Relaxed structures: LaAg3Zn2

One point defect at a time was put into LaAg3Zn2: Zn vacancy; Ag-on-Zn antisite; Ag vacancy. The perfect cell has 36 atoms. Its lattice was held, and the atoms relaxed.

LaAg3Zn2 (P6/mmm), relaxed in PBEsol:
{"group": "P6/mmm", "cell": {"a": 5.614, "c": 4.252}, "sites": [["Ag", "3g", 0, 0.5, 0.5], ["La", "1a", 0, 0, 0], ["Zn", "2c", "1/3", "2/3", 0]]}

A neutral Zn vacancy in LaAg3Zn2 (P6/mmm), 36-atom cell, relaxed in r2SCAN:
{"group": "R32", "cell": {"a": 9.832, "c": 25.745}, "sites": [["Ag", "18f", 0.0003, 0.1654, 0.0813], ["Ag", "18f", 0.0006, 0.1666, 0.5837], ["Ag", "18f", 0.0006, 0.1672, 0.2489], ["La", "9d", 0, 0.6788, 0], ["La", "9e", 0, 0.666, 0.5], ["Zn", "3b", 0, 0, 0.5], ["Zn", "6c", 0, 0, 0.1651], ["Zn", "6c", 0, 0, 0.3323], ["Zn", "9d", 0, 0.3413, 0], ["Zn", "9e", 0, 0.3314, 0.5]]}

A neutral Zn vacancy in LaAg3Zn2 (P6/mmm), 36-atom cell, relaxed in PBEsol:
{"group": "R32", "cell": {"a": 9.723, "c": 25.515}, "sites": [["Ag", "18f", 0, 0.1668, 0.2489], ["Ag", "18f", 0.0003, 0.1652, 0.0808], ["Ag", "18f", 0.0009, 0.1669, 0.5835], ["La", "9d", 0, 0.6787, 0], ["La", "9e", 0, 0.6662, 0.5], ["Zn", "3b", 0, 0, 0.5], ["Zn", "6c", 0, 0, 0.165], ["Zn", "6c", 0, 0, 0.3325], ["Zn", "9d", 0, 0.3424, 0], ["Zn", "9e", 0, 0.3323, 0.5]]}

A neutral Ag-on-Zn antisite in LaAg3Zn2 (P6/mmm), 36-atom cell, relaxed in r2SCAN:
{"group": "R32", "cell": {"a": 9.832, "c": 25.745}, "sites": [["Ag", "3a", 0, 0, 0], ["Ag", "18f", 0.0002, 0.1683, 0.0863], ["Ag", "18f", 0.001, 0.1668, 0.4162], ["Ag", "18f", 0.0012, 0.1674, 0.2505], ["La", "9d", 0, 0.6668, 0], ["La", "9e", 0, 0.6667, 0.5], ["Zn", "3b", 0, 0, 0.5], ["Zn", "6c", 0, 0, 0.168], ["Zn", "6c", 0, 0, 0.3333], ["Zn", "9d", 0, 0.3298, 0], ["Zn", "9e", 0, 0.3301, 0.5]]}

A neutral Ag-on-Zn antisite in LaAg3Zn2 (P6/mmm), 36-atom cell, relaxed in PBEsol:
{"group": "R32", "cell": {"a": 9.723, "c": 25.515}, "sites": [["Ag", "3a", 0, 0, 0], ["Ag", "18f", 0.0003, 0.1682, 0.0863], ["Ag", "18f", 0.001, 0.1668, 0.4162], ["Ag", "18f", 0.0012, 0.1675, 0.2506], ["La", "9d", 0, 0.667, 0], ["La", "9e", 0, 0.6666, 0.5], ["Zn", "3b", 0, 0, 0.5], ["Zn", "6c", 0, 0, 0.1681], ["Zn", "6c", 0, 0, 0.3333], ["Zn", "9d", 0, 0.3293, 0], ["Zn", "9e", 0, 0.3301, 0.5]]}

A neutral Ag vacancy in LaAg3Zn2 (P6/mmm), 36-atom cell, relaxed in r2SCAN:
{"group": "C2/m", "cell": {"a": 17.03, "b": 9.832, "c": 10.289, "beta": 123.48}, "sites": [["Ag", "2b", 0, 0.5, 0], ["Ag", "4e", 0.25, 0.25, 0], ["Ag", "4f", 0.25, 0.25, 0.5], ["Ag", "4i", 0.1643, 0, 0.9957], ["Ag", "4i", 0.1665, 0.5, 0.5004], ["Ag", "8j", 0.0831, 0.2447, 0.5019], ["Ag", "8j", 0.0837, 0.2513, 0.0003], ["La", "4i", 0.0826, 0.5, 0.749], ["La", "4i", 0.0831, 0, 0.2507], ["La", "4i", 0.2489, 0.5, 0.247], ["Zn", "8j", 0.0813, 0.1615, 0.7456], ["Zn", "8j", 0.0833, 0.3325, 0.2515], ["Zn", "8j", 0.2495, 0.1656, 0.2493]]}

A neutral Ag vacancy in LaAg3Zn2 (P6/mmm), 36-atom cell, relaxed in PBEsol:
{"group": "C2/m", "cell": {"a": 16.841, "b": 9.723, "c": 10.19, "beta": 123.43}, "sites": [["Ag", "2c", 0, 0, 0.5], ["Ag", "4e", 0.25, 0.25, 0], ["Ag", "4f", 0.25, 0.25, 0.5], ["Ag", "4i", 0.1648, 0.5, 0.4964], ["Ag", "4i", 0.1663, 0, 0.0005], ["Ag", "8j", 0.083, 0.2559, 0.0017], ["Ag", "8j", 0.0835, 0.249, 0.4999], ["La", "4i", 0.0825, 0, 0.2485], ["La", "4i", 0.0834, 0.5, 0.7499], ["La", "4i", 0.2484, 0, 0.7466], ["Zn", "8j", 0.0812, 0.3398, 0.2452], ["Zn", "8j", 0.0833, 0.1675, 0.7515], ["Zn", "8j", 0.2498, 0.334, 0.7496]]}
